Relaxed structures: Ca2MgZnN

In Ca2MgZnN, every Zn atom was replaced by Ge, As or Au. Each began in the structure of Ca2MgZnN, and the atoms and the lattice relaxed within its symmetry.

Ca2MgZnN (P4/mmm), relaxed in SOGGA (VASP):
{"group": "P4/mmm", "cell": {"a": 4.874, "c": 4.201}, "sites": [["Ca", "2e", 0, 0.5, 0.5], ["Mg", "1c", 0.5, 0.5, 0], ["N", "1d", 0.5, 0.5, 0.5], ["Zn", "1a", 0, 0, 0]]}

Ca2MgZnN (P4/mmm), relaxed in optB86b-vdW (VASP):
{"group": "P4/mmm", "cell": {"a": 4.909, "c": 4.203}, "sites": [["Ca", "2e", 0, 0.5, 0.5], ["Mg", "1c", 0.5, 0.5, 0], ["N", "1d", 0.5, 0.5, 0.5], ["Zn", "1a", 0, 0, 0]]}

Ca2MgZnN (P4/mmm), relaxed in r2SCAN+SOC (our DFT code):
{"group": "P4/mmm", "cell": {"a": 4.925, "c": 4.207}, "sites": [["Ca", "2e", 0, 0.5, 0.5], ["Mg", "1c", 0.5, 0.5, 0], ["N", "1d", 0.5, 0.5, 0.5], ["Zn", "1a", 0, 0, 0]]}

Ca2MgZnN (P4/mmm), relaxed in LDA (SIESTA):
{"group": "P4/mmm", "cell": {"a": 4.788, "c": 4.187}, "sites": [["Ca", "2e", 0, 0.5, 0.5], ["Mg", "1c", 0.5, 0.5, 0], ["N", "1d", 0.5, 0.5, 0.5], ["Zn", "1a", 0, 0, 0]]}

Ca2MgGeN (P4/mmm), unstable to distortion according to a learned potential, relaxed in PBEsol (our DFT code):
{"group": "P4/mmm", "cell": {"a": 4.871, "c": 4.079}, "sites": [["Ca", "2e", 0, 0.5, 0.5], ["Ge", "1a", 0, 0, 0], ["Mg", "1c", 0.5, 0.5, 0], ["N", "1d", 0.5, 0.5, 0.5]]}

Ca2MgGeN (P4/mmm), unstable to distortion according to a learned potential, relaxed in SOGGA (VASP):
{"group": "P4/mmm", "cell": {"a": 4.867, "c": 4.077}, "sites": [["Ca", "2e", 0, 0.5, 0.5], ["Ge", "1a", 0, 0, 0], ["Mg", "1c", 0.5, 0.5, 0], ["N", "1d", 0.5, 0.5, 0.5]]}

Ca2MgGeN (P4/mmm), unstable to distortion according to a learned potential, relaxed in optB86b-vdW (VASP):
{"group": "P4/mmm", "cell": {"a": 4.9, "c": 4.085}, "sites": [["Ca", "2e", 0, 0.5, 0.5], ["Ge", "1a", 0, 0, 0], ["Mg", "1c", 0.5, 0.5, 0], ["N", "1d", 0.5, 0.5, 0.5]]}

Ca2MgGeN (P4/mmm), unstable to distortion according to a learned potential, relaxed in r2SCAN+SOC (our DFT code):
{"group": "P4/mmm", "cell": {"a": 4.917, "c": 4.079}, "sites": [["Ca", "2e", 0, 0.5, 0.5], ["Ge", "1a", 0, 0, 0], ["Mg", "1c", 0.5, 0.5, 0], ["N", "1d", 0.5, 0.5, 0.5]]}

Ca2MgGeN (P4/mmm), unstable to distortion according to a learned potential, relaxed in HSE06 (our DFT code):
{"group": "P4/mmm", "cell": {"a": 4.933, "c": 4.073}, "sites": [["Ca", "2e", 0, 0.5, 0.5], ["Ge", "1a", 0, 0, 0], ["Mg", "1c", 0.5, 0.5, 0], ["N", "1d", 0.5, 0.5, 0.5]]}

Ca2MgAsN (P4/mmm), unstable to distortion according to a learned potential, relaxed in r2SCAN (our DFT code):
{"group": "P4/mmm", "cell": {"a": 4.79, "c": 4.173}, "sites": [["As", "1a", 0, 0, 0], ["Ca", "2e", 0, 0.5, 0.5], ["Mg", "1c", 0.5, 0.5, 0], ["N", "1d", 0.5, 0.5, 0.5]]}

Ca2MgAsN (P4/mmm), unstable to distortion according to a learned potential, relaxed in PBEsol (our DFT code):
{"group": "P4/mmm", "cell": {"a": 4.752, "c": 4.165}, "sites": [["As", "1a", 0, 0, 0], ["Ca", "2e", 0, 0.5, 0.5], ["Mg", "1c", 0.5, 0.5, 0], ["N", "1d", 0.5, 0.5, 0.5]]}

Ca2MgAsN (P4/mmm), unstable to distortion according to a learned potential, relaxed in SOGGA (VASP):
{"group": "P4/mmm", "cell": {"a": 4.75, "c": 4.162}, "sites": [["As", "1a", 0, 0, 0], ["Ca", "2e", 0, 0.5, 0.5], ["Mg", "1c", 0.5, 0.5, 0], ["N", "1d", 0.5, 0.5, 0.5]]}

Ca2MgAsN (P4/mmm), unstable to distortion according to a learned potential, relaxed in optB86b-vdW (VASP):
{"group": "P4/mmm", "cell": {"a": 4.783, "c": 4.174}, "sites": [["As", "1a", 0, 0, 0], ["Ca", "2e", 0, 0.5, 0.5], ["Mg", "1c", 0.5, 0.5, 0], ["N", "1d", 0.5, 0.5, 0.5]]}

Ca2MgAsN (P4/mmm), unstable to distortion according to a learned potential, relaxed in r2SCAN+SOC (our DFT code):
{"group": "P4/mmm", "cell": {"a": 4.79, "c": 4.173}, "sites": [["As", "1a", 0, 0, 0], ["Ca", "2e", 0, 0.5, 0.5], ["Mg", "1c", 0.5, 0.5, 0], ["N", "1d", 0.5, 0.5, 0.5]]}

Ca2MgAsN (P4/mmm), unstable to distortion according to a learned potential, relaxed in HSE06 (our DFT code):
{"group": "P4/mmm", "cell": {"a": 4.791, "c": 4.176}, "sites": [["As", "1a", 0, 0, 0], ["Ca", "2e", 0, 0.5, 0.5], ["Mg", "1c", 0.5, 0.5, 0], ["N", "1d", 0.5, 0.5, 0.5]]}

Ca2MgAuN (P4/mmm), unstable to distortion according to a learned potential, relaxed in PBEsol (our DFT code):
{"group": "P4/mmm", "cell": {"a": 4.816, "c": 4.191}, "sites": [["Au", "1a", 0, 0, 0], ["Ca", "2e", 0, 0.5, 0.5], ["Mg", "1c", 0.5, 0.5, 0], ["N", "1d", 0.5, 0.5, 0.5]]}

Ca2MgAuN (P4/mmm), unstable to distortion according to a learned potential, relaxed in SOGGA (VASP):
{"group": "P4/mmm", "cell": {"a": 4.813, "c": 4.184}, "sites": [["Au", "1a", 0, 0, 0], ["Ca", "2e", 0, 0.5, 0.5], ["Mg", "1c", 0.5, 0.5, 0], ["N", "1d", 0.5, 0.5, 0.5]]}

Ca2MgAuN (P4/mmm), unstable to distortion according to a learned potential, relaxed in optB86b-vdW (VASP):
{"group": "P4/mmm", "cell": {"a": 4.847, "c": 4.194}, "sites": [["Au", "1a", 0, 0, 0], ["Ca", "2e", 0, 0.5, 0.5], ["Mg", "1c", 0.5, 0.5, 0], ["N", "1d", 0.5, 0.5, 0.5]]}

Ca2MgAuN (P4/mmm), unstable to distortion according to a learned potential, relaxed in r2SCAN+SOC (our DFT code):
{"group": "P4/mmm", "cell": {"a": 4.857, "c": 4.174}, "sites": [["Au", "1a", 0, 0, 0], ["Ca", "2e", 0, 0.5, 0.5], ["Mg", "1c", 0.5, 0.5, 0], ["N", "1d", 0.5, 0.5, 0.5]]}

Ca2MgAuN (P4/mmm), unstable to distortion according to a learned potential, relaxed in HSE06 (our DFT code):
{"group": "P4/mmm", "cell": {"a": 4.884, "c": 4.214}, "sites": [["Au", "1a", 0, 0, 0], ["Ca", "2e", 0, 0.5, 0.5], ["Mg", "1c", 0.5, 0.5, 0], ["N", "1d", 0.5, 0.5, 0.5]]}

Ca2MgAuN (P4/mmm), unstable to distortion according to a learned potential, relaxed in LDA (SIESTA):
{"group": "P4/mmm", "cell": {"a": 4.75, "c": 4.175}, "sites": [["Au", "1a", 0, 0, 0], ["Ca", "2e", 0, 0.5, 0.5], ["Mg", "1c", 0.5, 0.5, 0], ["N", "1d", 0.5, 0.5, 0.5]]}

Ca2MgAuN (P4/mmm), held on the lattice of Ca2MgZnN, relaxed in r2SCAN (our DFT code):
{"group": "P4/mmm", "cell": {"a": 4.925, "c": 4.207}, "sites": [["Au", "1a", 0, 0, 0], ["Ca", "2e", 0, 0.5, 0.5], ["Mg", "1c", 0.5, 0.5, 0], ["N", "1d", 0.5, 0.5, 0.5]]}

Ca2MgAuN (P4/mmm), held on the lattice of Ca2MgZnN, relaxed in PBEsol (our DFT code):
{"group": "P4/mmm", "cell": {"a": 4.874, "c": 4.202}, "sites": [["Au", "1a", 0, 0, 0], ["Ca", "2e", 0, 0.5, 0.5], ["Mg", "1c", 0.5, 0.5, 0], ["N", "1d", 0.5, 0.5, 0.5]]}

Ca2MgAuN (P4/mmm), held on the lattice of Ca2MgZnN, relaxed in SOGGA (VASP):
{"group": "P4/mmm", "cell": {"a": 4.874, "c": 4.201}, "sites": [["Au", "1a", 0, 0, 0], ["Ca", "2e", 0, 0.5, 0.5], ["Mg", "1c", 0.5, 0.5, 0], ["N", "1d", 0.5, 0.5, 0.5]]}

Ca2MgAuN (P4/mmm), held on the lattice of Ca2MgZnN, relaxed in optB86b-vdW (VASP):
{"group": "P4/mmm", "cell": {"a": 4.909, "c": 4.203}, "sites": [["Au", "1a", 0, 0, 0], ["Ca", "2e", 0, 0.5, 0.5], ["Mg", "1c", 0.5, 0.5, 0], ["N", "1d", 0.5, 0.5, 0.5]]}

Ca2MgAuN (P4/mmm), held on the lattice of Ca2MgZnN, relaxed in r2SCAN+SOC (our DFT code):
{"group": "P4/mmm", "cell": {"a": 4.925, "c": 4.207}, "sites": [["Au", "1a", 0, 0, 0], ["Ca", "2e", 0, 0.5, 0.5], ["Mg", "1c", 0.5, 0.5, 0], ["N", "1d", 0.5, 0.5, 0.5]]}

Ca2MgAuN (P4/mmm), held on the lattice of Ca2MgZnN, relaxed in HSE06 (our DFT code):
{"group": "P4/mmm", "cell": {"a": 4.945, "c": 4.237}, "sites": [["Au", "1a", 0, 0, 0], ["Ca", "2e", 0, 0.5, 0.5], ["Mg", "1c", 0.5, 0.5, 0], ["N", "1d", 0.5, 0.5, 0.5]]}
